Relaxed structures: Ta4CN

One point defect at a time was put into Ta4CN: N-on-C antisite; N vacancy. The perfect cell has 24 atoms. Its lattice was held, and the atoms relaxed.

Ta4CN (P-3m1), relaxed in PBEsol (VASP):
{"group": "P-3m1", "cell": {"a": 3.095, "c": 9.705}, "sites": [["C", "1a", 0, 0, 0], ["N", "1b", 0, 0, 0.5], ["Ta", "2d", "1/3", "2/3", 0.3747], ["Ta", "2d", "1/3", "2/3", 0.8719]]}

A neutral N-on-C antisite in Ta4CN (P-3m1), 24-atom cell, relaxed in PBEsol (VASP):
{"group": "P-3m1", "cell": {"a": 6.19, "c": 9.705}, "sites": [["C", "3e", 0, 0.5, 0], ["N", "1a", 0, 0, 0], ["N", "1b", 0, 0, 0.5], ["N", "3f", 0, 0.5, 0.5], ["Ta", "2d", "1/3", "2/3", 0.3742], ["Ta", "2d", "1/3", "2/3", 0.8719], ["Ta", "6i", 0.1666, 0.3332, 0.6254], ["Ta", "6i", 0.1669, 0.3338, 0.1276]]}

A neutral N vacancy in Ta4CN (P-3m1), 24-atom cell, relaxed in PBEsol (VASP):
{"group": "P-3m1", "cell": {"a": 6.19, "c": 9.705}, "sites": [["C", "1a", 0, 0, 0], ["C", "3e", 0, 0.5, 0], ["N", "3f", 0, 0.5, 0.5], ["Ta", "2d", "1/3", "2/3", 0.3748], ["Ta", "2d", "1/3", "2/3", 0.87], ["Ta", "6i", 0.1663, 0.3326, 0.6251], ["Ta", "6i", 0.1668, 0.3336, 0.1279]]}
